Relaxed structures: Bi2FeAlO6

Biaxial strain was applied to Bi2FeAlO6 in the (0001) plane. Positive strain is tensile. The atoms and the rest of the lattice relaxed, so that the only stress is the imposed one.

Bi2FeAlO6 (R3), -0.75% biaxial strain in the (0001) plane, spin-polarized, relaxed in PBE (VASP):
{"group": "R3", "cell": {"a": 5.498, "c": 13.908}, "sites": [["Al", "3a", 0, 0, 0.2834], ["Bi", "3a", 0, 0, 0.001], ["Bi", "3a", 0, 0, 0.506], ["Fe", "3a", 0, 0, 0.776], ["O", "9b", 0.0033, 0.5659, 0.5494], ["O", "9b", 0.0223, 0.4509, 0.0438]]}

Bi2FeAlO6 (R3), +0.75% biaxial strain in the (0001) plane, spin-polarized, relaxed in PBE (VASP):
{"group": "R3", "cell": {"a": 5.581, "c": 13.8}, "sites": [["Al", "3a", 0, 0, 0.7173], ["Bi", "3a", 0, 0, 0], ["Bi", "3a", 0, 0, 0.4945], ["Fe", "3a", 0, 0, 0.2256], ["O", "9b", 0.1034, 0.7667, 0.7835], ["O", "9b", 0.1176, 0.3567, 0.2887]]}

Bi2FeAlO6 (R3), +1.5% biaxial strain in the (0001) plane, spin-polarized, relaxed in PBE (VASP):
{"group": "R3", "cell": {"a": 5.623, "c": 13.754}, "sites": [["Al", "3a", 0, 0, 0.2824], ["Bi", "3a", 0, 0, 0.5051], ["Bi", "3a", 0, 0, 0.9993], ["Fe", "3a", 0, 0, 0.7736], ["O", "9b", 0.0034, 0.5667, 0.5501], ["O", "9b", 0.0239, 0.4513, 0.0451]]}

Bi2FeAlO6 (R3), +1.5% biaxial strain in the (0001) plane, other dimensions held, spin-polarized, relaxed in PBE (VASP):
{"group": "R3", "cell": {"a": 5.623, "c": 13.852}, "sites": [["Al", "3a", 0, 0, 0.7175], ["Bi", "3a", 0, 0, 0.0018], ["Bi", "3a", 0, 0, 0.4958], ["Fe", "3a", 0, 0, 0.2265], ["O", "9b", 0.1039, 0.7673, 0.7828], ["O", "9b", 0.119, 0.357, 0.288]]}
